Relaxed structures: PbCdTe2

One point defect at a time was put into PbCdTe2: Te-on-Cd antisite; Cd-on-Te antisite; Pb-on-Te antisite. The perfect cell has 28 atoms. Its lattice was held, and the atoms relaxed.

PbCdTe2 (R-3m), relaxed in LDA:
{"group": "R-3m", "cell": {"a": 4.354, "c": 21.279}, "sites": [["Cd", "3b", 0, 0, 0.5], ["Pb", "3a", 0, 0, 0], ["Te", "6c", 0, 0, 0.2423]]}

A neutral Te-on-Cd antisite in PbCdTe2 (R-3m), 28-atom cell, relaxed in LDA:
{"group": "R-3", "cell": {"a": 11.519, "c": 21.279}, "sites": [["Cd", "18f", 0.0442, 0.235, 0.1665], ["Pb", "3a", 0, 0, 0], ["Pb", "18f", 0.0516, 0.2387, 0.6665], ["Te", "3b", 0, 0, 0.5], ["Te", "6c", 0, 0, 0.2431], ["Te", "18f", 0.0451, 0.2374, 0.9091], ["Te", "18f", 0.0508, 0.2446, 0.4221]]}

A neutral Te-on-Cd antisite in PbCdTe2 (R-3m), 28-atom cell, relaxed in r2SCAN:
{"group": "R-3", "cell": {"a": 11.801, "c": 21.849}, "sites": [["Cd", "18f", 0.0447, 0.81, 0.6665], ["Pb", "3b", 0, 0, 0.5], ["Pb", "18f", 0.0491, 0.811, 0.1665], ["Te", "3a", 0, 0, 0], ["Te", "6c", 0, 0, 0.2563], ["Te", "18f", 0.0458, 0.8081, 0.4095], ["Te", "18f", 0.0507, 0.8066, 0.9217]]}

A neutral Cd-on-Te antisite in PbCdTe2 (R-3m), 28-atom cell, relaxed in LDA:
{"group": "R3", "cell": {"a": 11.519, "c": 21.279}, "sites": [["Cd", "3a", 0, 0, 0.0886], ["Cd", "3a", 0, 0, 0.3587], ["Cd", "9b", 0.0444, 0.243, 0.0226], ["Cd", "9b", 0.1406, 0.7125, 0.3585], ["Pb", "3a", 0, 0, 0.8572], ["Pb", "9b", 0.0494, 0.2381, 0.5252], ["Pb", "9b", 0.1499, 0.7137, 0.8557], ["Te", "3a", 0, 0, 0.6157], ["Te", "9b", 0.0488, 0.2381, 0.7673], ["Te", "9b", 0.051, 0.2396, 0.2825], ["Te", "9b", 0.1345, 0.7035, 0.6131], ["Te", "9b", 0.1437, 0.7165, 0.1017]]}

A neutral Cd-on-Te antisite in PbCdTe2 (R-3m), 28-atom cell, relaxed in r2SCAN:
{"group": "R3", "cell": {"a": 11.801, "c": 21.849}, "sites": [["Cd", "3a", 0, 0, 0.6412], ["Cd", "3a", 0, 0, 0.9136], ["Cd", "9b", 0.0457, 0.8075, 0.3086], ["Cd", "9b", 0.132, 0.4177, 0.6442], ["Pb", "3a", 0, 0, 0.1432], ["Pb", "9b", 0.049, 0.8121, 0.8093], ["Pb", "9b", 0.144, 0.4291, 0.1417], ["Te", "3a", 0, 0, 0.3853], ["Te", "9b", 0.0371, 0.8017, 0.054], ["Te", "9b", 0.0482, 0.8097, 0.5639], ["Te", "9b", 0.1445, 0.4284, 0.8991], ["Te", "9b", 0.1462, 0.4276, 0.3848]]}

A neutral Pb-on-Te antisite in PbCdTe2 (R-3m), 28-atom cell, relaxed in LDA:
{"group": "R3", "cell": {"a": 11.519, "c": 21.279}, "sites": [["Cd", "3a", 0, 0, 0.3581], ["Cd", "9b", 0.0442, 0.2449, 0.0221], ["Cd", "9b", 0.1406, 0.7124, 0.3586], ["Pb", "3a", 0, 0, 0.0867], ["Pb", "3a", 0, 0, 0.8579], ["Pb", "9b", 0.0502, 0.2375, 0.525], ["Pb", "9b", 0.149, 0.7133, 0.8547], ["Te", "3a", 0, 0, 0.6174], ["Te", "9b", 0.0466, 0.2356, 0.7688], ["Te", "9b", 0.0492, 0.2388, 0.2829], ["Te", "9b", 0.1332, 0.7053, 0.613], ["Te", "9b", 0.1433, 0.7137, 0.1016]]}

A neutral Pb-on-Te antisite in PbCdTe2 (R-3m), 28-atom cell, relaxed in r2SCAN:
{"group": "R3", "cell": {"a": 11.801, "c": 21.849}, "sites": [["Cd", "3a", 0, 0, 0.6419], ["Cd", "9b", 0.0462, 0.8067, 0.3092], ["Cd", "9b", 0.1274, 0.4071, 0.6364], ["Pb", "3a", 0, 0, 0.1402], ["Pb", "3a", 0, 0, 0.9338], ["Pb", "9b", 0.0489, 0.8117, 0.8121], ["Pb", "9b", 0.1429, 0.4278, 0.1403], ["Te", "3a", 0, 0, 0.3824], ["Te", "9b", 0.0372, 0.7914, 0.0588], ["Te", "9b", 0.0379, 0.8058, 0.5644], ["Te", "9b", 0.1414, 0.4295, 0.3835], ["Te", "9b", 0.1491, 0.4342, 0.896]]}
